Relaxed structures: Gd3CoAlS7

One point defect at a time was put into Gd3CoAlS7: S vacancy (site 3 of 3); Co-on-Gd antisite. The perfect cell has 24 atoms. Its lattice was held, and the atoms relaxed.

Gd3CoAlS7 (P63), spin-polarized, relaxed in PBEsol:
{"group": "P6_3", "cell": {"a": 9.454, "c": 6.076}, "sites": [["Al", "2b", "1/3", "2/3", 0.0754], ["Co", "2a", 0, 0, 0.1578], ["Gd", "6c", 0.1597, 0.7854, 0.4995], ["S", "2b", "1/3", "2/3", 0.7106], ["S", "6c", 0.0841, 0.5222, 0.2234], ["S", "6c", 0.0962, 0.8753, 0.9069]]}

A neutral S vacancy (site 3 of 3) in Gd3CoAlS7 (P63), 24-atom cell, spin-polarized, relaxed in PBEsol:
23
Lattice="0 0 6.0763 9.4538 0 0 4.7269 8.1872 0" pbc="T T T"
Gd 11.718 6.422 0.014
Gd 7.467 6.915 0
Gd 9.161 3.112 0.062
S 7.84 0.809 0.524
S 1.455 1.072 0.528
S 4.886 6.194 0.545
S 4.722 2.735 1.743
S 11.091 4.255 1.733
S 7.598 4.611 1.719
S 9.649 7.507 1.671
Co 4.723 8.104 2.046
Al 9.45 5.491 2.612
Gd 6.631 1.247 2.981
Gd 2.528 1.773 2.993
Gd 5.009 5.15 3.063
S 12.745 7.259 3.67
S 6.283 7.51 3.652
S 4.514 0.686 4.684
S 6.658 3.491 4.669
S 3.055 3.887 4.705
S 9.458 5.472 4.824
Co 9.454 0.024 5.15
Al 4.752 2.712 5.597

A neutral Co-on-Gd antisite in Gd3CoAlS7 (P63), 24-atom cell, spin-polarized, relaxed in PBEsol:
24
Lattice="0 0 6.0763 9.4538 0 0 4.7269 8.1872 0" pbc="T T T"
S 8.028 1.039 0.52
S 4.753 6.395 0.526
S 1.568 0.82 0.65
S 7.825 4.183 1.591
S 9.533 7.31 1.663
S 4.783 2.696 1.751
S 11.519 4.447 1.804
Co 0.008 0.014 2.035
Al 9.583 5.243 2.56
Gd 2.577 1.761 3.042
Gd 4.663 5.15 2.984
Gd 6.892 1.682 3.061
S 6.248 7.413 3.616
S 12.712 7.438 3.651
S 9.448 1.979 4.037
S 4.696 0.71 4.652
S 6.47 3.846 4.736
S 3.023 3.882 4.776
S 9.408 5.116 4.827
Co 0.053 0.048 5.162
Al 4.722 2.729 5.617
Co 8.489 3.156 5.67
Gd 11.533 6.454 6.017
Gd 7.455 6.55 6.069
